Relaxed structures: Sn

Superlattices of Sn and Au were built with (0001) interfaces. Each has n planes of Sn and then n of Au, and n was varied. Each stands free: its atoms and lattice relaxed, so the two kinds of layer share one in-plane lattice. The two pure crystals are given unstrained, in the same structure.

Sn (P6/mmm), unstable to distortion according to a learned potential, relaxed in r2SCAN (VASP):
{"group": "P6/mmm", "cell": {"a": 3.225, "c": 3.047}, "sites": [["Sn", "1b", 0, 0, 0.5]]}

Sn (P6/mmm), unstable to distortion according to a learned potential, relaxed in PBEsol (GPAW):
{"group": "P6/mmm", "cell": {"a": 3.19, "c": 3.022}, "sites": [["Sn", "1b", 0, 0, 0.5]]}

Sn (P6/mmm), unstable to distortion according to a learned potential, relaxed in r2SCAN-L (VASP):
{"group": "P6/mmm", "cell": {"a": 3.236, "c": 3.06}, "sites": [["Sn", "1b", 0, 0, 0.5]]}

SnAu (P6/mmm), 1 + 1 superlattice, unstable to distortion according to a learned potential, relaxed in r2SCAN (VASP):
{"group": "P6/mmm", "cell": {"a": 3.076, "c": 5.607}, "sites": [["Au", "1a", 0, 0, 0], ["Sn", "1b", 0, 0, 0.5]]}

SnAu (P6/mmm), 1 + 1 superlattice, unstable to distortion according to a learned potential, relaxed in PBEsol (GPAW):
{"group": "P6/mmm", "cell": {"a": 3.036, "c": 5.572}, "sites": [["Au", "1a", 0, 0, 0], ["Sn", "1b", 0, 0, 0.5]]}

SnAu (P6/mmm), 1 + 1 superlattice, unstable to distortion according to a learned potential, relaxed in r2SCAN-L (VASP):
{"group": "P6/mmm", "cell": {"a": 3.096, "c": 5.653}, "sites": [["Au", "1a", 0, 0, 0], ["Sn", "1b", 0, 0, 0.5]]}

SnAu (P6/mmm), 2 + 2 superlattice, unstable to distortion according to a learned potential, relaxed in r2SCAN (VASP):
{"group": "P6/mmm", "cell": {"a": 3.058, "c": 11.368}, "sites": [["Au", "2e", 0, 0, 0.1194], ["Sn", "2e", 0, 0, 0.3604]]}

SnAu (P6/mmm), 2 + 2 superlattice, unstable to distortion according to a learned potential, relaxed in PBEsol (GPAW):
{"group": "P6/mmm", "cell": {"a": 3.019, "c": 11.295}, "sites": [["Au", "2e", 0, 0, 0.1201], ["Sn", "2e", 0, 0, 0.3612]]}

SnAu (P6/mmm), 2 + 2 superlattice, unstable to distortion according to a learned potential, relaxed in r2SCAN-L (VASP):
{"group": "P6/mmm", "cell": {"a": 3.078, "c": 11.445}, "sites": [["Au", "2e", 0, 0, 0.1199], ["Sn", "2e", 0, 0, 0.3614]]}

SnAu (P6/mmm), 3 + 3 superlattice, unstable to distortion according to a learned potential, relaxed in r2SCAN (VASP):
{"group": "P6/mmm", "cell": {"a": 3.055, "c": 17.13}, "sites": [["Au", "1a", 0, 0, 0], ["Au", "2e", 0, 0, 0.1584], ["Sn", "1b", 0, 0, 0.5], ["Sn", "2e", 0, 0, 0.3182]]}

SnAu (P6/mmm), 3 + 3 superlattice, unstable to distortion according to a learned potential, relaxed in PBEsol (GPAW):
{"group": "P6/mmm", "cell": {"a": 3.015, "c": 17.057}, "sites": [["Au", "1a", 0, 0, 0], ["Au", "2e", 0, 0, 0.1588], ["Sn", "1b", 0, 0, 0.5], ["Sn", "2e", 0, 0, 0.3185]]}

SnAu (P6/mmm), 3 + 3 superlattice, unstable to distortion according to a learned potential, relaxed in r2SCAN-L (VASP):
{"group": "P6/mmm", "cell": {"a": 3.078, "c": 17.224}, "sites": [["Au", "1a", 0, 0, 0], ["Au", "2e", 0, 0, 0.1592], ["Sn", "1b", 0, 0, 0.5], ["Sn", "2e", 0, 0, 0.3194]]}

SnAu (P6/mmm), 4 + 4 superlattice, unstable to distortion according to a learned potential, relaxed in r2SCAN (VASP):
{"group": "P6/mmm", "cell": {"a": 3.054, "c": 22.829}, "sites": [["Au", "2e", 0, 0, 0.0596], ["Au", "2e", 0, 0, 0.178], ["Sn", "2e", 0, 0, 0.2975], ["Sn", "2e", 0, 0, 0.4345]]}

SnAu (P6/mmm), 4 + 4 superlattice, unstable to distortion according to a learned potential, relaxed in PBEsol (GPAW):
{"group": "P6/mmm", "cell": {"a": 3.011, "c": 22.761}, "sites": [["Au", "2e", 0, 0, 0.0596], ["Au", "2e", 0, 0, 0.1783], ["Sn", "2e", 0, 0, 0.2977], ["Sn", "2e", 0, 0, 0.4343]]}

SnAu (P6/mmm), 4 + 4 superlattice, unstable to distortion according to a learned potential, relaxed in r2SCAN-L (VASP):
{"group": "P6/mmm", "cell": {"a": 3.077, "c": 22.966}, "sites": [["Au", "2e", 0, 0, 0.0599], ["Au", "2e", 0, 0, 0.1787], ["Sn", "2e", 0, 0, 0.2983], ["Sn", "2e", 0, 0, 0.4349]]}

Au (P6/mmm), unstable to distortion according to a learned potential, relaxed in r2SCAN (VASP):
{"group": "P6/mmm", "cell": {"a": 2.798, "c": 2.782}, "sites": [["Au", "1b", 0, 0, 0.5]]}

Au (P6/mmm), unstable to distortion according to a learned potential, relaxed in PBEsol (GPAW):
{"group": "P6/mmm", "cell": {"a": 2.789, "c": 2.763}, "sites": [["Au", "1b", 0, 0, 0.5]]}

Au (P6/mmm), unstable to distortion according to a learned potential, relaxed in r2SCAN-L (VASP):
{"group": "P6/mmm", "cell": {"a": 2.825, "c": 2.809}, "sites": [["Au", "1b", 0, 0, 0.5]]}
